Relaxed structures: Cu2InAlTe4

In Cu2InAlTe4, every In atom was replaced by Ga or Tl. Each began in the structure of Cu2InAlTe4, and the atoms and the lattice relaxed within its symmetry.

Cu2InAlTe4 (I-42m), relaxed in r2SCAN+D3(BJ)-ATM:
{"group": "I-42m", "cell": {"a": 6.104, "c": 12.201}, "sites": [["Al", "2b", 0, 0, 0.5], ["Cu", "4d", 0, 0.5, 0.25], ["In", "2a", 0, 0, 0], ["Te", "8i", 0.2371, 0.2371, 0.636]]}

Cu2GaAlTe4 (I-42m), relaxed in PBEsol:
{"group": "I-42m", "cell": {"a": 5.981, "c": 11.988}, "sites": [["Al", "2b", 0, 0, 0.5], ["Cu", "4d", 0, 0.5, 0.25], ["Ga", "2a", 0, 0, 0], ["Te", "8i", 0.2496, 0.2496, 0.6331]]}

Cu2GaAlTe4 (I-42m), relaxed in r2SCAN+D3(BJ)-ATM:
{"group": "I-42m", "cell": {"a": 5.983, "c": 12.058}, "sites": [["Al", "2b", 0, 0, 0.5], ["Cu", "4d", 0, 0.5, 0.25], ["Ga", "2a", 0, 0, 0], ["Te", "8i", 0.2495, 0.2495, 0.6315]]}

Cu2TlAlTe4 (I-42m), relaxed in PBEsol:
{"group": "I-42m", "cell": {"a": 6.145, "c": 12.144}, "sites": [["Al", "2b", 0, 0, 0.5], ["Cu", "4d", 0, 0.5, 0.25], ["Te", "8i", 0.2321, 0.2321, 0.6403], ["Tl", "2a", 0, 0, 0]]}

Cu2TlAlTe4 (I-42m), relaxed in r2SCAN+D3(BJ)-ATM:
{"group": "I-42m", "cell": {"a": 6.164, "c": 12.187}, "sites": [["Al", "2b", 0, 0, 0.5], ["Cu", "4d", 0, 0.5, 0.25], ["Te", "8i", 0.2315, 0.2315, 0.6387], ["Tl", "2a", 0, 0, 0]]}

Cu2GaAlTe4 (I-42m), held on the lattice of Cu2InAlTe4, relaxed in r2SCAN:
{"group": "I-42m", "cell": {"a": 6.132, "c": 12.257}, "sites": [["Al", "2b", 0, 0, 0.5], ["Cu", "4d", 0, 0.5, 0.25], ["Ga", "2a", 0, 0, 0], ["Te", "8i", 0.2491, 0.2491, 0.6312]]}

Cu2GaAlTe4 (I-42m), held on the lattice of Cu2InAlTe4, relaxed in PBEsol:
{"group": "I-42m", "cell": {"a": 6.089, "c": 12.148}, "sites": [["Al", "2b", 0, 0, 0.5], ["Cu", "4d", 0, 0.5, 0.25], ["Ga", "2a", 0, 0, 0], ["Te", "8i", 0.2494, 0.2494, 0.6331]]}

Cu2GaAlTe4 (I-42m), held on the lattice of Cu2InAlTe4, relaxed in r2SCAN+D3(BJ)-ATM:
{"group": "I-42m", "cell": {"a": 6.104, "c": 12.2}, "sites": [["Al", "2b", 0, 0, 0.5], ["Cu", "4d", 0, 0.5, 0.25], ["Ga", "2a", 0, 0, 0], ["Te", "8i", 0.2492, 0.2492, 0.6313]]}
